Relaxed structures: SiC

The amount of Mn in SiC was varied, by putting it in place of one Si atom (site 2 of 4) in cells of 64 and 16 atoms. In each cell the atoms and the lattice relaxed.

SiC (P63mc), relaxed in LC-ωPBE (our DFT code):
{"group": "P6_3mc", "cell": {"a": 3.055, "c": 19.989}, "sites": [["C", "2a", 0, 0, 0.0938], ["C", "2b", "1/3", "2/3", 0.2187], ["C", "2b", "1/3", "2/3", 0.4689], ["C", "2b", "1/3", "2/3", 0.8441], ["Si", "2a", 0, 0, 0.0001], ["Si", "2b", "1/3", "2/3", 0.125], ["Si", "2b", "1/3", "2/3", 0.3752], ["Si", "2b", "1/3", "2/3", 0.7501]]}

Mn substituting for Si (site 2 of 4) in SiC (P63mc), 3.12% Mn, spin-polarized, relaxed in r2SCAN (our DFT code):
{"group": "P3m1", "cell": {"a": 6.164, "c": 20.18}, "sites": [["C", "1a", 0, 0, 0.223], ["C", "1a", 0, 0, 0.4691], ["C", "1a", 0, 0, 0.8439], ["C", "1b", "1/3", "2/3", 0.0939], ["C", "1b", "1/3", "2/3", 0.5939], ["C", "1c", "2/3", "1/3", 0.3445], ["C", "1c", "2/3", "1/3", 0.7185], ["C", "1c", "2/3", "1/3", 0.967], ["C", "3d", 0.0002, 0.5001, 0.2192], ["C", "3d", 0.0004, 0.5002, 0.8435], ["C", "3d", 0.1666, 0.3332, 0.7185], ["C", "3d", 0.1669, 0.3338, 0.9685], ["C", "3d", 0.1671, 0.3343, 0.3449], ["C", "3d", 0.3333, 0.1666, 0.5939], ["C", "3d", 0.3451, 0.1725, 0.0924], ["C", "3d", 0.5001, 0.0002, 0.4693], ["Mn", "1a", 0, 0, 0.125], ["Si", "1a", 0, 0, 0.3754], ["Si", "1a", 0, 0, 0.7499], ["Si", "1b", "1/3", "2/3", 0.5003], ["Si", "1b", "1/3", "2/3", 0], ["Si", "1c", "2/3", "1/3", 0.2505], ["Si", "1c", "2/3", "1/3", 0.6249], ["Si", "1c", "2/3", "1/3", 0.8739], ["Si", "3d", 0.0001, 0.5, 0.3758], ["Si", "3d", 0.0002, 0.5001, 0.7497], ["Si", "3d", 0.0019, 0.501, 0.1257], ["Si", "3d", 0.1666, 0.3332, 0.6249], ["Si", "3d", 0.1669, 0.3337, 0.8747], ["Si", "3d", 0.167, 0.3341, 0.2509], ["Si", "3d", 0.3332, 0.1666, 0.5003], ["Si", "3d", 0.334, 0.167, 0.9991]]}

Mn substituting for Si (site 2 of 4) in SiC (P63mc), 3.12% Mn, spin-polarized, relaxed in PBEsol (GPAW):
{"group": "P3m1", "cell": {"a": 6.173, "c": 20.202}, "sites": [["C", "1a", 0, 0, 0.2216], ["C", "1a", 0, 0, 0.469], ["C", "1a", 0, 0, 0.844], ["C", "1b", "1/3", "2/3", 0.0938], ["C", "1b", "1/3", "2/3", 0.5939], ["C", "1c", "2/3", "1/3", 0.3444], ["C", "1c", "2/3", "1/3", 0.7185], ["C", "1c", "2/3", "1/3", 0.9677], ["C", "3d", 0.0002, 0.5001, 0.2192], ["C", "3d", 0.0002, 0.5001, 0.8437], ["C", "3d", 0.1666, 0.3332, 0.7185], ["C", "3d", 0.1669, 0.3338, 0.9686], ["C", "3d", 0.167, 0.334, 0.3446], ["C", "3d", 0.3333, 0.1666, 0.5938], ["C", "3d", 0.3406, 0.1703, 0.093], ["C", "3d", 0.5001, 0.0001, 0.4691], ["Mn", "1a", 0, 0, 0.1249], ["Si", "1a", 0, 0, 0.3752], ["Si", "1a", 0, 0, 0.75], ["Si", "1b", "1/3", "2/3", 0], ["Si", "1b", "1/3", "2/3", 0.5002], ["Si", "1c", "2/3", "1/3", 0.2504], ["Si", "1c", "2/3", "1/3", 0.6249], ["Si", "1c", "2/3", "1/3", 0.8743], ["Si", "3d", 0, 0.5, 0.3755], ["Si", "3d", 0.0001, 0.5001, 0.7498], ["Si", "3d", 0.0024, 0.5012, 0.1258], ["Si", "3d", 0.1666, 0.3333, 0.6249], ["Si", "3d", 0.1668, 0.3337, 0.8749], ["Si", "3d", 0.167, 0.3341, 0.2505], ["Si", "3d", 0.333, 0.1665, 0.9994], ["Si", "3d", 0.3332, 0.1666, 0.5002]]}

Mn substituting for Si (site 2 of 4) in SiC (P63mc), 3.12% Mn, spin-polarized, relaxed in LC-ωPBE (our DFT code):
{"group": "P3m1", "cell": {"a": 6.117, "c": 20.043}, "sites": [["C", "1a", 0, 0, 0.2232], ["C", "1a", 0, 0, 0.4692], ["C", "1a", 0, 0, 0.8438], ["C", "1b", "1/3", "2/3", 0.0939], ["C", "1b", "1/3", "2/3", 0.5939], ["C", "1c", "2/3", "1/3", 0.3446], ["C", "1c", "2/3", "1/3", 0.7185], ["C", "1c", "2/3", "1/3", 0.9665], ["C", "3d", 0.0003, 0.5002, 0.2194], ["C", "3d", 0.0005, 0.5003, 0.8433], ["C", "3d", 0.1666, 0.3332, 0.7184], ["C", "3d", 0.1669, 0.3338, 0.9684], ["C", "3d", 0.1671, 0.3343, 0.345], ["C", "3d", 0.3333, 0.1666, 0.5939], ["C", "3d", 0.3479, 0.1739, 0.0922], ["C", "3d", 0.5001, 0.0002, 0.4694], ["Mn", "1a", 0, 0, 0.1248], ["Si", "1a", 0, 0, 0.3755], ["Si", "1a", 0, 0, 0.7498], ["Si", "1b", "1/3", "2/3", 0], ["Si", "1b", "1/3", "2/3", 0.5004], ["Si", "1c", "2/3", "1/3", 0.2507], ["Si", "1c", "2/3", "1/3", 0.6249], ["Si", "1c", "2/3", "1/3", 0.8736], ["Si", "3d", 0.0001, 0.5, 0.3759], ["Si", "3d", 0.0003, 0.5002, 0.7496], ["Si", "3d", 0.0023, 0.5012, 0.126], ["Si", "3d", 0.1666, 0.3332, 0.6249], ["Si", "3d", 0.1669, 0.3338, 0.8746], ["Si", "3d", 0.1671, 0.3343, 0.2512], ["Si", "3d", 0.3332, 0.1666, 0.5004], ["Si", "3d", 0.3348, 0.1674, 0.9988]]}

Mn substituting for Si (site 2 of 4) in SiC (P63mc), 3.12% Mn, spin-polarized, relaxed in HSE06 (VASP):
{"group": "P3m1", "cell": {"a": 6.152, "c": 20.147}, "sites": [["C", "1a", 0, 0, 0.2242], ["C", "1a", 0, 0, 0.4692], ["C", "1a", 0, 0, 0.8438], ["C", "1b", "1/3", "2/3", 0.0939], ["C", "1b", "1/3", "2/3", 0.594], ["C", "1c", "2/3", "1/3", 0.3446], ["C", "1c", "2/3", "1/3", 0.7185], ["C", "1c", "2/3", "1/3", 0.9664], ["C", "3d", 0.0002, 0.5001, 0.2193], ["C", "3d", 0.0005, 0.5003, 0.8433], ["C", "3d", 0.1666, 0.3332, 0.7184], ["C", "3d", 0.1669, 0.3338, 0.9684], ["C", "3d", 0.1673, 0.3345, 0.3451], ["C", "3d", 0.3333, 0.1666, 0.5939], ["C", "3d", 0.3487, 0.1744, 0.092], ["C", "3d", 0.5001, 0.0002, 0.4694], ["Mn", "1a", 0, 0, 0.1251], ["Si", "1a", 0, 0, 0.3754], ["Si", "1a", 0, 0, 0.7498], ["Si", "1b", "1/3", "2/3", 0.5004], ["Si", "1b", "1/3", "2/3", 0], ["Si", "1c", "2/3", "1/3", 0.2507], ["Si", "1c", "2/3", "1/3", 0.6249], ["Si", "1c", "2/3", "1/3", 0.8735], ["Si", "3d", 0, 0.5, 0.3759], ["Si", "3d", 0.0003, 0.5002, 0.7496], ["Si", "3d", 0.002, 0.501, 0.1258], ["Si", "3d", 0.1666, 0.3332, 0.6249], ["Si", "3d", 0.1669, 0.3338, 0.8746], ["Si", "3d", 0.1673, 0.3345, 0.2512], ["Si", "3d", 0.3332, 0.1666, 0.5004], ["Si", "3d", 0.3348, 0.1674, 0.9988]]}

Mn substituting for Si (site 2 of 4) in SiC (P63mc), 12.5% Mn, spin-polarized, relaxed in r2SCAN (our DFT code):
16
Lattice="3.0816 0 0 -1.5408 2.6687 0 0 0 20.3416" pbc="T T T"
C 0 0 1.81
Mn 0 1.779 2.566
C 0 1.779 4.571
Si 1.541 0.89 5.152
C 1.541 0.89 7.066
Si 0 1.779 7.678
C 0 1.779 9.574
Si 0 0 10.195
C 0 0 12.089
Si 1.541 0.89 12.71
C 1.541 0.89 14.604
Si 0 1.779 15.23
C 0 1.779 17.129
Si 1.541 0.89 17.748
C 1.541 0.89 19.643
Si 0 0 20.266

Mn substituting for Si (site 2 of 4) in SiC (P63mc), 12.5% Mn, spin-polarized, relaxed in PBEsol (GPAW) (doubtful):
16
Lattice="3.0801 0 0 -1.54 2.6674 0 0 0 20.2363" pbc="T T T"
C 0 0 1.892
Mn 0 1.778 2.534
C 0 1.778 4.478
Si 1.54 0.889 5.07
C 1.54 0.889 6.981
Si 0 1.778 7.601
C 0 1.778 9.497
Si 0 0 10.122
C 0 0 12.018
Si 1.54 0.889 12.643
C 1.54 0.889 14.539
Si 0 1.778 15.168
C 0 1.778 17.069
Si 1.54 0.889 17.692
C 1.54 0.889 19.589
Si 0 0 20.217

Mn substituting for Si (site 2 of 4) in SiC (P63mc), 12.5% Mn, spin-polarized, relaxed in HSE06 (VASP):
16
Lattice="3.076 0 0 -1.538 2.6639 0 0 0 20.3772" pbc="T T T"
C 0 0 1.766
Mn 0 1.776 2.582
C 0 1.776 4.62
Si 1.538 0.888 5.195
C 1.538 0.888 7.105
Si 0 1.776 7.713
C 0 1.776 9.605
Si 0 0 10.224
C 0 0 12.115
Si 1.538 0.888 12.733
C 1.538 0.888 14.623
Si 0 1.776 15.246
C 0 1.776 17.141
Si 1.538 0.888 17.758
C 1.538 0.888 19.649
Si 0 0 20.266
